Relaxed structures: CsCdCl3

One point defect at a time was put into CsCdCl3: Cd vacancy; Cs interstitial. The perfect cell has 40 atoms. Its lattice was held, and the atoms relaxed.

CsCdCl3 (Pm-3m), relaxed in LDA (CP2K):
{"group": "Pm-3m", "cell": {"a": 5.155}, "sites": [["Cd", "1b", 0.5, 0.5, 0.5], ["Cl", "3c", 0, 0.5, 0.5], ["Cs", "1a", 0, 0, 0]]}

A neutral Cd vacancy in CsCdCl3 (Pm-3m), 40-atom cell, spin-polarized, relaxed in r2SCAN (our DFT code):
{"group": "Pm-3m", "cell": {"a": 10.516}, "sites": [["Cd", "1b", 0.5, 0.5, 0.5], ["Cd", "3c", 0, 0.5, 0.5], ["Cd", "3d", 0, 0, 0.5], ["Cl", "6e", 0, 0, 0.2658], ["Cl", "6f", 0.2516, 0.5, 0.5], ["Cl", "12h", 0, 0.2547, 0.5], ["Cs", "8g", 0.2448, 0.2448, 0.2448]]}

A neutral Cd vacancy in CsCdCl3 (Pm-3m), 40-atom cell, spin-polarized, relaxed in PBEsol (our DFT code):
{"group": "Pm-3m", "cell": {"a": 10.406}, "sites": [["Cd", "1b", 0.5, 0.5, 0.5], ["Cd", "3c", 0, 0.5, 0.5], ["Cd", "3d", 0, 0, 0.5], ["Cl", "6e", 0, 0, 0.2658], ["Cl", "6f", 0.2519, 0.5, 0.5], ["Cl", "12h", 0, 0.2551, 0.5], ["Cs", "8g", 0.244, 0.244, 0.244]]}

A neutral Cd vacancy in CsCdCl3 (Pm-3m), 40-atom cell, spin-polarized, relaxed in r2SCAN+rVV10 (our DFT code):
{"group": "Pm-3m", "cell": {"a": 10.435}, "sites": [["Cd", "1b", 0.5, 0.5, 0.5], ["Cd", "3c", 0, 0.5, 0.5], ["Cd", "3d", 0, 0, 0.5], ["Cl", "6e", 0, 0, 0.263], ["Cl", "6f", 0.2511, 0.5, 0.5], ["Cl", "12h", 0, 0.2537, 0.5], ["Cs", "8g", 0.2452, 0.2452, 0.2452]]}

A neutral Cd vacancy in CsCdCl3 (Pm-3m), 40-atom cell, spin-polarized, relaxed in LDA (CP2K):
{"group": "Pm-3m", "cell": {"a": 10.31}, "sites": [["Cd", "1b", 0.5, 0.5, 0.5], ["Cd", "3c", 0, 0.5, 0.5], ["Cd", "3d", 0, 0, 0.5], ["Cl", "6e", 0, 0, 0.2619], ["Cl", "6f", 0.2514, 0.5, 0.5], ["Cl", "12h", 0, 0.254, 0.5], ["Cs", "8g", 0.2446, 0.2446, 0.2446]]}

A neutral Cs interstitial in CsCdCl3 (Pm-3m), 40-atom cell, relaxed in r2SCAN (our DFT code):
{"group": "P4/mmm", "cell": {"a": 10.516, "c": 10.516}, "sites": [["Cd", "8r", 0.2536, 0.2536, 0.2504], ["Cl", "4j", 0.2166, 0.2166, 0], ["Cl", "4k", 0.2642, 0.2642, 0.5], ["Cl", "8s", 0, 0.2709, 0.2794], ["Cl", "8t", 0.2535, 0.5, 0.229], ["Cs", "1b", 0, 0, 0.5], ["Cs", "1c", 0.5, 0.5, 0], ["Cs", "1d", 0.5, 0.5, 0.5], ["Cs", "2e", 0, 0.5, 0.5], ["Cs", "2f", 0, 0.5, 0], ["Cs", "2g", 0, 0, 0.1518]]}

A neutral Cs interstitial in CsCdCl3 (Pm-3m), 40-atom cell, relaxed in PBEsol (our DFT code):
{"group": "P4/mmm", "cell": {"a": 10.406, "c": 10.406}, "sites": [["Cd", "8r", 0.2531, 0.2531, 0.2498], ["Cl", "4j", 0.2138, 0.2138, 0], ["Cl", "4k", 0.2662, 0.2662, 0.5], ["Cl", "8s", 0, 0.2701, 0.282], ["Cl", "8t", 0.253, 0.5, 0.2261], ["Cs", "1b", 0, 0, 0.5], ["Cs", "1c", 0.5, 0.5, 0], ["Cs", "1d", 0.5, 0.5, 0.5], ["Cs", "2e", 0, 0.5, 0.5], ["Cs", "2f", 0, 0.5, 0], ["Cs", "2g", 0, 0, 0.1521]]}

A neutral Cs interstitial in CsCdCl3 (Pm-3m), 40-atom cell, relaxed in r2SCAN+rVV10 (our DFT code):
{"group": "P4/mmm", "cell": {"a": 10.435, "c": 10.435}, "sites": [["Cd", "8r", 0.2531, 0.2531, 0.25], ["Cl", "4j", 0.2152, 0.2152, 0], ["Cl", "4k", 0.2643, 0.2643, 0.5], ["Cl", "8s", 0, 0.2717, 0.2797], ["Cl", "8t", 0.2534, 0.5, 0.228], ["Cs", "1b", 0, 0, 0.5], ["Cs", "1c", 0.5, 0.5, 0], ["Cs", "1d", 0.5, 0.5, 0.5], ["Cs", "2e", 0, 0.5, 0.5], ["Cs", "2f", 0, 0.5, 0], ["Cs", "2g", 0, 0, 0.152]]}

A neutral Cs interstitial in CsCdCl3 (Pm-3m), 40-atom cell, relaxed in LDA (CP2K):
{"group": "P4/mmm", "cell": {"a": 10.31, "c": 10.31}, "sites": [["Cd", "8r", 0.2527, 0.2527, 0.2491], ["Cl", "4j", 0.2108, 0.2108, 0], ["Cl", "4k", 0.2668, 0.2668, 0.5], ["Cl", "8s", 0, 0.2715, 0.2836], ["Cl", "8t", 0.2526, 0.5, 0.2236], ["Cs", "1b", 0, 0, 0.5], ["Cs", "1c", 0.5, 0.5, 0], ["Cs", "1d", 0.5, 0.5, 0.5], ["Cs", "2e", 0, 0.5, 0.5], ["Cs", "2f", 0, 0.5, 0], ["Cs", "2g", 0, 0, 0.1529]]}
